Computed properties of Ag2Ir5 (I4/mmm)

Ag2Ir5 was derived from Ag2Cu5 (Immm) by replacing Cu by Ir.

We optimised the atoms and lattice with plane-wave r2SCAN in our DFT code, keeping the symmetry. For comparison we relaxed it with the hybrid HSE06 (our DFT code), PBEsol (our DFT code) and the machine-learned potential PET-OMat-S.

Computing times, on virtual CPUs of a shared AMD EPYC server
Method | k-points | One run
r2SCAN (our DFT code) | 13×13×13 | 2.6 min on 1 CPU
r2SCAN (VASP) | 13×13×13 | not given
PBEsol (our DFT code) | 13×13×13 | 1.9 min on 1 CPU
mBEEF (VASP) | 13×13×13 | not given
r2SCAN+rVV10 (our DFT code) | 13×13×13 | 48 s on 2 CPUs
HSE06 (our DFT code) | 11×11×11 | 47 s on 16 CPUs
PET-OMat-S | n/a | under 1 s on 1 CPU
One run is the wall time to compute the 7-atom cell from scratch, at fixed geometry with those k-points, plus any analysis of its bands, orbitals and charges, which differs between methods.

HSE06 tends to make a metal's bands too wide and its moments too large, so a GGA is often nearer to measurement. The density of states is a broadened average over interpolated bands, and can be 20% or more from the value at the Fermi level itself.

The crystal is tetragonal (I4/mmm). Its primitive cell in extended XYZ format, in Å:
7
Lattice="-2.7359 0 0 0 2.7359 0 1.3679 -1.3679 -14.0395" pbc="T T T"
Ir 0 0 0
Ir -1.368 1.368 -10.28
Ir 0 0 -3.76
Ir -1.368 1.368 -1.941
Ir 0 0 -12.099
Ag -1.368 1.368 -5.916
Ag 0 0 -8.123

At 0 K, PBEsol finds no imaginary vibration at the zone centre. In r2SCAN it is unstable against its elements.

Property | Method and value
Formation energy (eV/atom) | r2SCAN gives 0.129, HSE06 gives 0.147, PBEsol gives 0.127, PET-OMat-S gives 0.122
Volume per atom (Å³) | r2SCAN gives 15.01, HSE06 gives 14.91, PBEsol gives 14.74, PET-OMat-S gives 15.37
Bulk modulus (GPa) | PBEsol gives 259, PET-OMat-S gives 210
Density of states at E_F (states/eV per atom) | r2SCAN gives 0.75, HSE06 gives 0.52, PBEsol gives 0.79
Shear modulus (GPa) | PBEsol gives 128, PET-OMat-S gives 100
Debye temperature from elasticity (K) | PBEsol gives 352, PET-OMat-S gives 314
Highest phonon at Γ (cm⁻¹) | PBEsol gives 208, PET-OMat-S gives 192

It has no band gap in r2SCAN, and the states at the Fermi level are mainly Ir d. It has none in HSE06 either.